Relaxed structures: NdRh2Si2

Films of NdRh2Si2 with (100) faces were cut to different thicknesses. Each has the bulk's composition, and bare surfaces. The in-plane lattice was held at the bulk's, and all atoms relaxed.

NdRh2Si2 (I4/mmm), relaxed in PBEsol (VASP):
{"group": "I4/mmm", "cell": {"a": 4.058, "c": 10.085}, "sites": [["Nd", "2a", 0, 0, 0], ["Rh", "4d", 0, 0.5, 0.25], ["Si", "4e", 0, 0, 0.3755]]}

The (100) surface of NdRh2Si2 (I4/mmm), 4.0 Å film, relaxed in PBEsol (VASP):
10
Lattice="10.0854 0 0 0 4.0577 0 0 0 15.0083" pbc="T T F"
Si 1.298 2.029 6.414
Si 8.787 2.029 6.414
Rh 2.416 0 6.589
Rh 7.669 0 6.589
Nd 5.043 2.029 6.717
Nd 0 0 8.292
Rh 2.627 2.029 8.42
Rh 7.459 2.029 8.42
Si 3.745 0 8.594
Si 6.341 0 8.594

The (100) surface of NdRh2Si2 (I4/mmm), 6.0 Å film, relaxed in PBEsol (VASP):
15
Lattice="10.0854 0 0 0 4.0577 0 0 0 17.0166" pbc="T T F"
Si 1.294 2.029 6.442
Si 8.791 2.029 6.442
Nd 5.043 2.029 6.513
Rh 2.47 0 6.586
Rh 7.616 0 6.586
Nd 0 0 8.508
Si 3.791 0 8.508
Si 6.294 0 8.508
Rh 2.575 2.029 8.508
Rh 7.511 2.029 8.508
Rh 2.47 0 10.431
Rh 7.616 0 10.431
Nd 5.043 2.029 10.503
Si 1.294 2.029 10.575
Si 8.791 2.029 10.575

The (100) surface of NdRh2Si2 (I4/mmm), 8.0 Å film, relaxed in PBEsol (VASP):
20
Lattice="10.0854 0 0 0 4.0577 0 0 0 19.0249" pbc="T T F"
Si 1.375 2.029 6.397
Si 8.71 2.029 6.397
Nd 5.043 2.029 6.531
Rh 2.519 0 6.59
Rh 7.567 0 6.59
Nd 0 0 8.336
Si 3.803 0 8.546
Si 6.283 0 8.546
Rh 2.567 2.029 8.516
Rh 7.519 2.029 8.516
Rh 2.476 0 10.508
Rh 7.609 0 10.508
Si 1.24 2.029 10.479
Si 8.845 2.029 10.479
Nd 5.043 2.029 10.689
Rh 2.524 2.029 12.435
Rh 7.562 2.029 12.435
Nd 0 0 12.494
Si 3.667 0 12.628
Si 6.418 0 12.628
